TiMo2Sb (P42/mmc)

TiMo2Sb was built from TiV2Sb (P42/mmc) by replacing V by Mo.

r2SCAN: meta-GGA DFT, gave the structure
HSE06: hybrid DFT, relaxed for itself
PBEsol: plane-wave DFT, relaxed for itself
SevenNet-0: machine-learned potential, relaxed for itself

Computing times, on virtual CPUs of a shared AMD EPYC server
Method | k-points | One run
r2SCAN | 8×8×8 | 71 s on 1 CPU
PBEsol | 8×8×8 | 37 s on 1 CPU
r2SCAN+D3(BJ) | 8×8×8 | 54 s on 1 CPU
HSE06 | 7×7×7 | 45 s on 8 CPUs
SevenNet-0 | n/a | under 1 s on 1 CPU
One run is the wall time to compute the 8-atom cell from scratch, at fixed geometry with those k-points, plus any analysis of its bands, orbitals and charges, which differs between methods.

The resistivity is only the part that phonons cause in a perfect, ordered crystal, by the Boltzmann equation with harmonic phonons and no thermal expansion. In tests, half of 74 compounds measured 1.1 to 2 times r2SCAN's value, or 1.2 to 2.1 times PBEsol's, in part from their defects. A quarter measured more, carbides often several times as much, and a few about a third less than was computed. The mean over directions is the inverse of the mean conductivity, and is near a polycrystal's value. HSE06 tends to make a metal's bands too wide and its moments too large, so a GGA is often nearer to measurement. The density of states is a broadened average over interpolated bands, and can be 20% or more from the value at the Fermi level itself.

The crystal is tetragonal, P42/mmc (No. 131), with a = 5.122 Å, c = 5.056 Å. Its sites are Ti 2e (0, 0, 1/4); Mo 4k (1/2, 0.252, 0); Sb 2c (0, 1/2, 0).

Property | r2SCAN | HSE06 | PBEsol | SevenNet-0
Formation energy (eV/atom) | −0.213 | −0.229 | −0.235 | −0.285
Volume per atom (Å³) | 16.58 | 16.32 | 16.24 | 16.64
Resistivity from phonons at 300 K (mean over directions), in μΩ cm | 27.6 | n/a | 25.5 | n/a
Bulk modulus (GPa) | n/a | n/a | 206 | 205
Density of states at E_F (states/eV per atom) | 0.51 | 0.42 | 0.52 | n/a
Shear modulus (GPa) | n/a | n/a | 104 | 58

It has no band gap in r2SCAN, and the states at the Fermi level are mainly Mo d and Ti d. It has none in HSE06 either.

At 0 K, r2SCAN finds no imaginary vibration in a supercell of 64 atoms.